Relaxed structures: V5B2Si

In V5B2Si, one B atom in 8 was replaced by C or O. All runs used one cell of 32 atoms, in which the atoms and the lattice relaxed.

V5B2Si (Fmmm), relaxed in r2SCAN (VASP):
{"group": "Fmmm", "cell": {"a": 8.142, "b": 8.144, "c": 10.707}, "sites": [["B", "8g", 0.1152, 0, 0.5], ["B", "8h", 0, 0.1152, 0], ["Si", "8f", 0.25, 0.25, 0.25], ["V", "8e", 0.25, 0.25, 0], ["V", "16m", 0, 0.1695, 0.3627], ["V", "16n", 0.1696, 0, 0.1373]]}

V5B2Si (Fmmm), relaxed in PBEsol (VASP):
{"group": "Fmmm", "cell": {"a": 8.1, "b": 8.101, "c": 10.66}, "sites": [["B", "8g", 0.1157, 0, 0.5], ["B", "8h", 0, 0.1157, 0], ["Si", "8f", 0.25, 0.25, 0.25], ["V", "8e", 0.25, 0.25, 0], ["V", "16m", 0, 0.1695, 0.363], ["V", "16n", 0.1695, 0, 0.137]]}

C substituting for B in V5B2Si (Fmmm), 1 in 8, relaxed in r2SCAN (VASP):
{"group": "Cmm2", "cell": {"a": 8.122, "b": 10.685, "c": 8.12}, "sites": [["B", "2a", 0, 0, 0.1346], ["B", "2a", 0, 0, 0.3658], ["B", "2b", 0, 0.5, 0.8669], ["B", "4d", 0.1153, 0.5, 0.25], ["B", "4d", 0.1155, 0, 0.75], ["C", "2b", 0, 0.5, 0.6355], ["Si", "4c", 0.25, 0.25, 0.4997], ["Si", "4c", 0.25, 0.25, 0.9986], ["V", "4d", 0.2482, 0.5, 0.5012], ["V", "4d", 0.2497, 0.5, 0.9994], ["V", "4e", 0, 0.1377, 0.5808], ["V", "4e", 0, 0.1378, 0.9186], ["V", "4e", 0, 0.362, 0.0813], ["V", "4e", 0, 0.364, 0.4224], ["V", "8f", 0.1671, 0.3636, 0.7483], ["V", "8f", 0.1692, 0.1378, 0.2499]]}

C substituting for B in V5B2Si (Fmmm), 1 in 8, relaxed in PBEsol (VASP):
{"group": "Cmm2", "cell": {"a": 8.08, "b": 10.638, "c": 8.077}, "sites": [["B", "2a", 0, 0, 0.1341], ["B", "2a", 0, 0, 0.3665], ["B", "2b", 0, 0.5, 0.8676], ["B", "4d", 0.1158, 0.5, 0.2501], ["B", "4d", 0.1159, 0, 0.7499], ["C", "2b", 0, 0.5, 0.6349], ["Si", "4c", 0.25, 0.25, 0.4996], ["Si", "4c", 0.25, 0.25, 0.9984], ["V", "4d", 0.2481, 0.5, 0.5013], ["V", "4d", 0.2497, 0.5, 0.9995], ["V", "4e", 0, 0.1375, 0.9186], ["V", "4e", 0, 0.1375, 0.581], ["V", "4e", 0, 0.3622, 0.0814], ["V", "4e", 0, 0.3645, 0.4228], ["V", "8f", 0.1668, 0.364, 0.7481], ["V", "8f", 0.1691, 0.1375, 0.2499]]}

O substituting for B in V5B2Si (Fmmm), 1 in 8, relaxed in r2SCAN (VASP):
{"group": "Cmm2", "cell": {"a": 8.097, "b": 10.625, "c": 8.201}, "sites": [["B", "2a", 0, 0, 0.1342], ["B", "2a", 0, 0, 0.3665], ["B", "2b", 0, 0.5, 0.8981], ["B", "4d", 0.116, 0, 0.7497], ["B", "4d", 0.1163, 0.5, 0.2496], ["O", "2b", 0, 0.5, 0.5979], ["Si", "4c", 0.25, 0.25, 0.5006], ["Si", "4c", 0.25, 0.25, 0.9985], ["V", "4d", 0.2487, 0, 0.0002], ["V", "4d", 0.2493, 0.5, 0.4994], ["V", "4e", 0, 0.137, 0.5798], ["V", "4e", 0, 0.1378, 0.9182], ["V", "4e", 0, 0.3593, 0.088], ["V", "4e", 0, 0.3604, 0.4145], ["V", "8f", 0.1621, 0.364, 0.751], ["V", "8f", 0.1689, 0.1384, 0.2506]]}

O substituting for B in V5B2Si (Fmmm), 1 in 8, relaxed in PBEsol (VASP):
{"group": "Cmm2", "cell": {"a": 8.057, "b": 10.575, "c": 8.152}, "sites": [["B", "2a", 0, 0, 0.1337], ["B", "2a", 0, 0, 0.3672], ["B", "2b", 0, 0.5, 0.8976], ["B", "4d", 0.1167, 0, 0.7496], ["B", "4d", 0.1171, 0.5, 0.2495], ["O", "2b", 0, 0.5, 0.6002], ["Si", "4c", 0.25, 0.25, 0.5007], ["Si", "4c", 0.25, 0.25, 0.998], ["V", "4d", 0.2487, 0, 0.0002], ["V", "4d", 0.2489, 0.5, 0.4995], ["V", "4e", 0, 0.1371, 0.5804], ["V", "4e", 0, 0.1376, 0.9179], ["V", "4e", 0, 0.3594, 0.0879], ["V", "4e", 0, 0.3609, 0.4149], ["V", "8f", 0.1619, 0.3645, 0.7504], ["V", "8f", 0.1687, 0.1383, 0.2506]]}
